Relaxed structures: SnSi2

One point defect at a time was put into SnSi2: Si vacancy (site 4 of 4); Sn interstitial; H interstitial. The perfect cell has 24 atoms. Its lattice was held, and the atoms relaxed.

A neutral Si vacancy (site 4 of 4) in SnSi2 (P2/m), 24-atom cell, relaxed in r2SCAN:
23
Lattice="-7.1331 -4.1183 0.0422 7.1331 -4.1183 -0.0422 -0.0598 -4.1183 10.058" pbc="T T T"
Si 1.107 -6.336 0.406
Si -2.432 -4.189 0.363
Si 4.74 -4.216 0.385
Si 1.192 -2.129 0.455
Si -5.852 -5.947 2.908
Sn -2.428 -4.167 2.959
Sn 1.007 -7.023 3.056
Sn 4.879 -4.183 3.128
Sn 0.273 -4.137 3.636
Si 3.468 -6.26 3.925
Si -3.676 -6.219 3.868
Sn -0.415 -8.258 5.956
Si 3.534 -6.333 6.284
Si -3.63 -6.2 6.275
Sn -0.273 -4.158 6.37
Sn -4.766 -8.324 7.206
Sn 2.156 -8.33 7.188
Si -1.459 -10.309 7.267
Si -1.481 -6.241 7.252
Si -1.332 -10.37 9.679
Si -1.302 -6.267 9.685
Si -4.843 -8.33 9.776
Si 2.255 -8.359 9.859

A neutral Si vacancy (site 4 of 4) in SnSi2 (P2/m), 24-atom cell, relaxed in PBEsol:
23
Lattice="-7.0982 -4.1162 0.0438 7.0982 -4.1162 -0.0438 -0.062 -4.1162 10.018" pbc="T T T"
Si 1.085 -6.325 0.426
Si -2.418 -4.182 0.368
Si 4.712 -4.213 0.375
Si 1.179 -2.123 0.463
Si -5.837 -5.913 2.916
Sn -2.394 -4.135 2.975
Sn 0.952 -7.109 3.073
Sn 4.878 -4.176 3.098
Sn 0.351 -4.165 3.592
Si -3.645 -6.207 3.845
Si 3.411 -6.228 3.896
Sn -0.4 -8.261 5.886
Si -3.608 -6.195 6.245
Si 3.507 -6.332 6.255
Sn -0.293 -4.158 6.321
Si -1.448 -10.288 7.228
Sn -4.747 -8.315 7.178
Sn 2.139 -8.331 7.174
Si -1.459 -6.256 7.22
Si -1.333 -10.363 9.643
Si -1.295 -6.263 9.648
Si 2.233 -8.354 9.837
Si -4.835 -8.317 9.757

A neutral Sn interstitial in SnSi2 (P2/m), 24-atom cell, relaxed in r2SCAN:
25
Lattice="-7.1331 -4.1183 0.0422 7.1331 -4.1183 -0.0422 -0.0598 -4.1183 10.058" pbc="T T T"
Si -2.373 -4.028 0.215
Si 1.245 -6.126 0.332
Si 1.245 -1.929 0.331
Si 4.696 -4.028 0.382
Si 1.352 -6.159 2.712
Si -5.781 -6.013 2.754
Sn -2.503 -4.027 2.786
Sn 4.569 -4.027 2.923
Sn 0.139 -4.027 3.467
Sn 0.061 -8.146 3.741
Si 3.453 -6.14 3.824
Si -3.68 -6.032 3.866
Sn 0.55 -5.633 5.908
Sn -6.584 -6.541 5.951
Si 3.67 -6.274 6.228
Si -3.463 -5.899 6.27
Sn -0.79 -8.146 6.635
Sn -4.406 -8.145 7.166
Sn 2.123 -8.146 7.208
Si 5.629 -6.946 7.419
Si -1.503 -5.228 7.461
Si -1.273 -10.28 9.712
Si -4.774 -8.146 9.698
Si -1.273 -6.012 9.711
Si 2.319 -8.146 9.764

A neutral Sn interstitial in SnSi2 (P2/m), 24-atom cell, relaxed in PBEsol (doubtful: a reported test of magnetic order or of stability may not show what is said of it):
25
Lattice="-7.0982 -4.1162 0.0438 7.0982 -4.1162 -0.0438 -0.062 -4.1162 10.018" pbc="T T T"
Si -2.362 -4.025 0.18
Si 1.244 -6.127 0.314
Si 1.244 -1.924 0.314
Si 4.701 -4.025 0.374
Si 1.3 -6.188 2.696
Si -5.798 -5.979 2.739
Sn -2.534 -4.025 2.748
Sn 4.497 -4.025 2.918
Sn 0.11 -4.025 3.416
Sn 0 -8.142 3.833
Si 3.391 -6.148 3.815
Si -3.706 -6.019 3.859
Sn 0.62 -5.67 5.821
Sn -6.479 -6.497 5.865
Si 3.68 -6.298 6.204
Si -3.417 -5.869 6.247
Sn -0.891 -8.142 6.792
Sn -4.345 -8.141 7.119
Sn 2.086 -8.142 7.205
Si 5.67 -6.929 7.364
Si -1.428 -5.237 7.408
Si -4.756 -8.142 9.638
Si -1.251 -10.267 9.667
Si -1.251 -6.016 9.667
Si 2.327 -8.142 9.756

A neutral H interstitial in SnSi2 (P2/m), 24-atom cell, relaxed in r2SCAN:
25
Lattice="-7.1331 -4.1183 0.0422 7.1331 -4.1183 -0.0422 -0.0598 -4.1183 10.058" pbc="T T T"
Si 4.711 -4.045 0.251
Si 1.187 -6.102 0.4
Si -2.453 -4.059 0.365
Si 1.175 -1.982 0.393
Si 1.313 -6.031 2.799
Sn 4.681 -4.154 2.789
Si 1.221 -1.984 2.762
Sn -2.729 -4.308 2.924
Sn -0.082 -4.055 3.629
Sn 0.128 -8.117 3.669
Si 3.454 -6.201 3.8
Si -3.986 -6.652 4.096
H 2.424 -3.768 4.604
Si 3.569 -6.055 6.203
Sn -0.194 -8.17 6.408
Si -3.503 -6.051 6.364
Sn -0.18 -4.024 6.388
Sn 2.415 -8.112 7.204
Si -1.433 -10.228 7.269
Sn -4.711 -8.116 7.266
Si -1.365 -6.093 7.307
Si -1.325 -10.206 9.669
Si -1.315 -6.113 9.692
Si -4.844 -8.17 9.805
Si 2.3 -8.155 9.757

A neutral H interstitial in SnSi2 (P2/m), 24-atom cell, relaxed in PBEsol:
25
Lattice="-7.0982 -4.1162 0.0438 7.0982 -4.1162 -0.0438 -0.062 -4.1162 10.018" pbc="T T T"
Si 4.7 -4.03 0.238
Si 1.181 -6.09 0.391
Si -2.435 -4.044 0.374
Si 1.179 -1.975 0.386
Si 1.314 -5.977 2.781
Sn 4.692 -4.159 2.77
Si 1.246 -1.968 2.755
Sn -2.787 -4.357 2.924
Sn -0.126 -4.02 3.586
Sn 0.169 -8.082 3.656
Si 3.447 -6.193 3.775
Si -3.984 -6.728 4.108
H 2.381 -3.876 4.607
Si 3.547 -6.032 6.166
Si -3.488 -6.043 6.335
Sn -0.192 -4.022 6.345
Sn -0.198 -8.172 6.383
Si -1.433 -10.228 7.244
Sn -4.698 -8.101 7.242
Sn 2.409 -8.093 7.168
Si -1.354 -6.094 7.283
Si -1.315 -10.185 9.637
Si 2.291 -8.146 9.717
Si -1.304 -6.103 9.665
Si -4.821 -8.157 9.776
